Relaxed structures: ZrNbO4

In ZrNbO4, one Zr atom in 4 was replaced by In or Ta. All runs used one cell of 24 atoms, in which the atoms and the lattice relaxed.

In substituting for Zr in ZrNbO4 (P-4m2), 1 in 4, relaxed in PBEsol (VASP):
{"group": "I-4m2", "cell": {"a": 7.1, "c": 10.295}, "sites": [["In", "2c", 0, 0.5, 0.25], ["Nb", "8g", 0.2494, 0.2494, 0.5], ["O", "8i", 0, 0.2391, 0.0895], ["O", "8i", 0, 0.2472, 0.3563], ["O", "8i", 0, 0.2508, 0.8498], ["O", "8i", 0, 0.2532, 0.5958], ["Zr", "2d", 0, 0.5, 0.75], ["Zr", "4e", 0, 0, 0.2502]]}

Ta substituting for Zr in ZrNbO4 (P-4m2), 1 in 4, relaxed in PBEsol (VASP):
{"group": "I-4m2", "cell": {"a": 7.121, "c": 10.063}, "sites": [["Nb", "8g", 0.2476, 0.2476, 0], ["O", "8i", 0, 0.2237, 0.4], ["O", "8i", 0, 0.2342, 0.8957], ["O", "8i", 0, 0.2622, 0.1398], ["O", "8i", 0, 0.2717, 0.6461], ["Ta", "2d", 0, 0.5, 0.75], ["Zr", "2c", 0, 0.5, 0.25], ["Zr", "4e", 0, 0, 0.25]]}
